Relaxed structures: CoSbS

The amount of Ni in CoSbS was varied, by putting it in place of one Co atom in cells of 24 and 12 atoms. In each cell the atoms and the lattice relaxed.

Ni substituting for Co in CoSbS (P213), 12.5% Ni, relaxed in r2SCAN (VASP):
{"group": "R3", "cell": {"a": 8.257, "c": 20.235}, "sites": [["Co", "3a", 0, 0, 0.9912], ["Co", "9b", 0.1558, 0.3454, 0.3362], ["Co", "9b", 0.1558, 0.3451, 0.836], ["Ni", "3a", 0, 0, 0.4912], ["S", "3a", 0, 0, 0.1893], ["S", "3a", 0, 0, 0.6894], ["S", "9b", 0.0812, 0.4107, 0.1032], ["S", "9b", 0.0847, 0.4137, 0.6033], ["Sb", "3a", 0, 0, 0.3137], ["Sb", "3a", 0, 0, 0.8136], ["Sb", "9b", 0.0821, 0.6701, 0.2296], ["Sb", "9b", 0.0849, 0.6694, 0.7288]]}

Ni substituting for Co in CoSbS (P213), 12.5% Ni, relaxed in PBEsol (Quantum ESPRESSO):
{"group": "R3", "cell": {"a": 8.157, "c": 19.989}, "sites": [["Co", "3a", 0, 0, 0.0109], ["Co", "9b", 0.0144, 0.4869, 0.4966], ["Co", "9b", 0.0147, 0.4865, 0.9965], ["Ni", "3a", 0, 0, 0.5108], ["S", "3a", 0, 0, 0.3114], ["S", "3a", 0, 0, 0.8115], ["S", "9b", 0.001, 0.2551, 0.5632], ["S", "9b", 0.0022, 0.2517, 0.063], ["Sb", "3a", 0, 0, 0.185], ["Sb", "3a", 0, 0, 0.685], ["Sb", "9b", 0.006, 0.7532, 0.9384], ["Sb", "9b", 0.0072, 0.751, 0.4375]]}

Ni substituting for Co in CoSbS (P213), 25% Ni, relaxed in r2SCAN (VASP):
{"group": "R3", "cell": {"a": 8.27, "c": 10.149}, "sites": [["Co", "9b", 0.0122, 0.5223, 0.0055], ["Ni", "3a", 0, 0, 0.982], ["S", "3a", 0, 0, 0.379], ["S", "9b", 0.0031, 0.7466, 0.8724], ["Sb", "3a", 0, 0, 0.6275], ["Sb", "9b", 0.0031, 0.2542, 0.1259]]}

Ni substituting for Co in CoSbS (P213), 25% Ni, relaxed in PBEsol (Quantum ESPRESSO):
{"group": "R3", "cell": {"a": 8.172, "c": 10.025}, "sites": [["Co", "9b", 0.0149, 0.5275, 0.007], ["Ni", "3a", 0, 0, 0.978], ["S", "3a", 0, 0, 0.3775], ["S", "9b", 0.0011, 0.7453, 0.8729], ["Sb", "3a", 0, 0, 0.6305], ["Sb", "9b", 0.0071, 0.256, 0.1248]]}
